Relaxed structures: FeAl

Biaxial strain was applied to FeAl in the (110) plane. Positive strain is tensile. The atoms and the rest of the lattice relaxed, so that the only stress is the imposed one.

FeAl (Pm-3m), -2% biaxial strain in the (110) plane, spin-polarized, relaxed in PBEsol (Quantum ESPRESSO) (doubtful):
{"group": "Cmmm", "cell": {"a": 3.943, "b": 4.067, "c": 2.788}, "sites": [["Al", "2a", 0, 0, 0], ["Fe", "2c", 0, 0.5, 0.5]]}

FeAl (Pm-3m), -1% biaxial strain in the (110) plane, spin-polarized, relaxed in PBEsol (Quantum ESPRESSO) (doubtful):
{"group": "Cmmm", "cell": {"a": 3.983, "b": 4.046, "c": 2.817}, "sites": [["Al", "2a", 0, 0, 0], ["Fe", "2c", 0, 0.5, 0.5]]}

FeAl (Pm-3m), +1% biaxial strain in the (110) plane, spin-polarized, relaxed in PBEsol (Quantum ESPRESSO) (doubtful):
{"group": "Cmmm", "cell": {"a": 4.002, "b": 4.064, "c": 2.874}, "sites": [["Al", "2a", 0, 0, 0], ["Fe", "2c", 0, 0.5, 0.5]]}

FeAl (Pm-3m), +2% biaxial strain in the (110) plane, spin-polarized, relaxed in PBEsol (Quantum ESPRESSO) (doubtful):
{"group": "Cmmm", "cell": {"a": 3.98, "b": 4.104, "c": 2.902}, "sites": [["Al", "2a", 0, 0, 0], ["Fe", "2c", 0, 0.5, 0.5]]}

FeAl (Pm-3m), +2% biaxial strain in the (110) plane, other dimensions held, spin-polarized, relaxed in PBEsol (Quantum ESPRESSO) (doubtful):
{"group": "Cmmm", "cell": {"a": 4.024, "b": 4.104, "c": 2.902}, "sites": [["Al", "2a", 0, 0, 0], ["Fe", "2c", 0, 0.5, 0.5]]}
